Relaxed structures: CoCuAl

In CoCuAl, every Cu atom was replaced by Ni, Ru or Pt. Each began in the structure of CoCuAl, and the atoms and the lattice relaxed within its symmetry.

CoCuAl (F-43m), relaxed in LDA (GPAW):
{"group": "F-43m", "cell": {"a": 5.41}, "sites": [["Al", "4d", 0.25, 0.25, 0.75], ["Co", "4c", 0.25, 0.25, 0.25], ["Cu", "4b", 0, 0, 0.5]]}

CoCuAl (F-43m), relaxed in LAK (VASP):
{"group": "F-43m", "cell": {"a": 5.554}, "sites": [["Al", "4d", 0.25, 0.25, 0.75], ["Co", "4c", 0.25, 0.25, 0.25], ["Cu", "4b", 0, 0, 0.5]]}

CoNiAl (F-43m), spin-polarized, relaxed in PBEsol (VASP):
{"group": "F-43m", "cell": {"a": 5.424}, "sites": [["Al", "4d", 0.25, 0.25, 0.75], ["Co", "4c", 0.25, 0.25, 0.25], ["Ni", "4b", 0, 0, 0.5]]}

CoNiAl (F-43m), spin-polarized, relaxed in LDA (GPAW):
{"group": "F-43m", "cell": {"a": 5.365}, "sites": [["Al", "4d", 0.25, 0.25, 0.75], ["Co", "4c", 0.25, 0.25, 0.25], ["Ni", "4b", 0, 0, 0.5]]}

CoNiAl (F-43m), spin-polarized, relaxed in LAK (VASP) (doubtful):
{"group": "F-43m", "cell": {"a": 5.563}, "sites": [["Al", "4c", 0.25, 0.25, 0.25], ["Co", "4d", 0.25, 0.25, 0.75], ["Ni", "4b", 0, 0, 0.5]]}

CoRuAl (F-43m), spin-polarized, relaxed in LDA (GPAW):
{"group": "F-43m", "cell": {"a": 5.602}, "sites": [["Al", "4d", 0.25, 0.25, 0.75], ["Co", "4c", 0.25, 0.25, 0.25], ["Ru", "4b", 0, 0, 0.5]]}

CoRuAl (F-43m), spin-polarized, relaxed in LAK (VASP) (doubtful):
{"group": "F-43m", "cell": {"a": 5.815}, "sites": [["Al", "4d", 0.25, 0.25, 0.75], ["Co", "4c", 0.25, 0.25, 0.25], ["Ru", "4b", 0, 0, 0.5]]}

CoPtAl (F-43m), spin-polarized, relaxed in LDA (GPAW):
{"group": "F-43m", "cell": {"a": 5.7}, "sites": [["Al", "4d", 0.25, 0.25, 0.75], ["Co", "4c", 0.25, 0.25, 0.25], ["Pt", "4b", 0, 0, 0.5]]}

CoPtAl (F-43m), spin-polarized, relaxed in LAK (VASP):
{"group": "F-43m", "cell": {"a": 5.851}, "sites": [["Al", "4c", 0.25, 0.25, 0.25], ["Co", "4d", 0.25, 0.25, 0.75], ["Pt", "4b", 0, 0, 0.5]]}

CoRuAl (F-43m), held on the lattice of CoCuAl, spin-polarized, relaxed in PBEsol (VASP):
{"group": "F-43m", "cell": {"a": 5.465}, "sites": [["Al", "4d", 0.25, 0.25, 0.75], ["Co", "4c", 0.25, 0.25, 0.25], ["Ru", "4b", 0, 0, 0.5]]}

CoRuAl (F-43m), held on the lattice of CoCuAl, spin-polarized, relaxed in LDA (GPAW):
{"group": "F-43m", "cell": {"a": 5.41}, "sites": [["Al", "4d", 0.25, 0.25, 0.75], ["Co", "4c", 0.25, 0.25, 0.25], ["Ru", "4b", 0, 0, 0.5]]}

CoRuAl (F-43m), held on the lattice of CoCuAl, spin-polarized, relaxed in LAK (VASP) (doubtful):
{"group": "F-43m", "cell": {"a": 5.554}, "sites": [["Al", "4d", 0.25, 0.25, 0.75], ["Co", "4c", 0.25, 0.25, 0.25], ["Ru", "4b", 0, 0, 0.5]]}
